Computed properties of CuSbTe2 (P-4m2)

CuSbTe2 was derived from CuBiTe2 (P-4m2; itself made from FeSe by substitution) by replacing Bi by Sb.

Method
We optimised the atoms and lattice with plane-wave PBE+D3(BJ) in VASP, keeping the symmetry. We then ran r2SCAN+D3(BJ) (GPAW) on the result.

Computing times, on virtual CPUs of a shared server
Method | k-points | One run
PBE+D3(BJ) (VASP) | 8×8×7 | not given
r2SCAN+D3(BJ) (GPAW) | 8×8×7 | 4.9 min on 2 CPUs
HSE06 (VASP) | 4×4×4 | not given
One run is the wall time to compute the 4-atom cell from scratch, at fixed geometry with those k-points, plus any analysis of its bands, orbitals and charges, which differs between methods.

A machine-learned potential finds that this structure, once disturbed, distorts and gains at least 161 meV per atom. The density of states is a broadened average over interpolated bands, and can be 20% or more from the value at the Fermi level itself. The Fermi velocity is from interpolated bands, which at times puts it 10 to 20% too low.

Structure
The crystal is tetragonal (P-4m2). Its primitive cell in extended XYZ format, in Å:
4
Lattice="4.8675 0 0 0 4.8675 0 0 0 4.6006" pbc="T T T"
Cu 2.434 2.434 0
Te 2.434 0 1.51
Te 0 2.434 3.09
Sb 0 0 0

Properties
Formation energy (eV/atom): PBE+D3(BJ) gives 0.213
Volume per atom (Å³): PBE+D3(BJ) gives 27.25
Density of states at E_F (states/eV per atom): PBE+D3(BJ) gives 0.19, r2SCAN+D3(BJ) gives 0.17
Mean Fermi velocity (10⁵ m/s): PBE+D3(BJ) gives 6.1, r2SCAN+D3(BJ) gives 6.6

It has no band gap in PBE+D3(BJ), and the states at the Fermi level are mainly Te p and Sb p. With 10×10×9 k-points in place of 8×8×7, PBE+D3(BJ) gives a mean Fermi velocity of 6.8 × 10⁵ m/s.

Stability
In PBE+D3(BJ) it is unstable against its elements.